Crystal record: KHg4Bi2As (P4/mmm)

KHg4Bi2As was modelled from KMg4Bi3 (P4/mmm) by replacing Mg by Hg, then replacing 33.3% of the Bi by As in an ordered pattern.

GPAW relaxed the cell in PBEsol, with GPAW's PBE PAW data sets, plane waves to 500 eV, Gaussian smearing of 0.1 eV. That geometry also served for the hybrid HSE06 (VASP) and MGGAC (VASP). A copy was also relaxed with r2SCAN (VASP).

Computing times, on virtual CPUs of a shared Intel Xeon server
Method | k-points | One run
PBEsol (GPAW) | 6×6×5 | 3.5 min on 2 CPUs
MGGAC (VASP) | 6×6×5 | not given
r2SCAN (VASP) | 6×6×5 | not given
HSE06 (VASP) | 6×6×4 | not given
One run is the wall time to compute the 8-atom cell from scratch, at fixed geometry with those k-points, plus any analysis of its bands, orbitals and charges, which differs between methods. HSE06 (VASP) takes its exact exchange from every second k-point along each axis.

The cell's proportions changed by 48% as it relaxed. A machine-learned potential finds that this structure, once disturbed, distorts and gains at least 38 meV per atom. Relaxed with PBEsol (VASP) in place of PBEsol (GPAW), this cell has proportions that differ by 7%, so its geometry is uncertain. HSE06 tends to make a metal's bands too wide and its moments too large, so a GGA is often nearer to measurement. MGGAC is a meta-GGA whose exchange comes from a model hole and depends on the kinetic energy density alone. The density of states is a broadened average over interpolated bands, and can be 20% or more from the value at the Fermi level itself.

The crystal is tetragonal (P4/mmm). Its primitive cell in extended XYZ format, in Å:
8
Lattice="-4.8622 0 0 0 -4.8622 0 0 0 9.9544" pbc="T T T"
Hg 0 -2.431 3.419
Hg 0 -2.431 6.536
Hg -2.431 0 3.419
Hg -2.431 0 6.536
K 0 0 0
As 0 0 4.977
Bi -2.431 -2.431 1.685
Bi -2.431 -2.431 8.27

Method | Formation energy (eV/atom) | Volume per atom (Å³) | Density of states within 0.4 eV of E_F (states/eV per atom)
PBEsol | −0.021 | 29.42 | 0.41
HSE06 | n/a | n/a | 0.32
MGGAC | n/a | n/a | 0.36
r2SCAN | 0.004 | 30.89 | 0.50

It has no band gap in PBEsol. It has none in HSE06 either. In VASP, PBEsol gives a density of states within 0.4 eV of E_F of 0.49 states/eV per atom. The machine-learned potential SevenNet-l3i5 has no result, as it relaxes the crystal to another structure.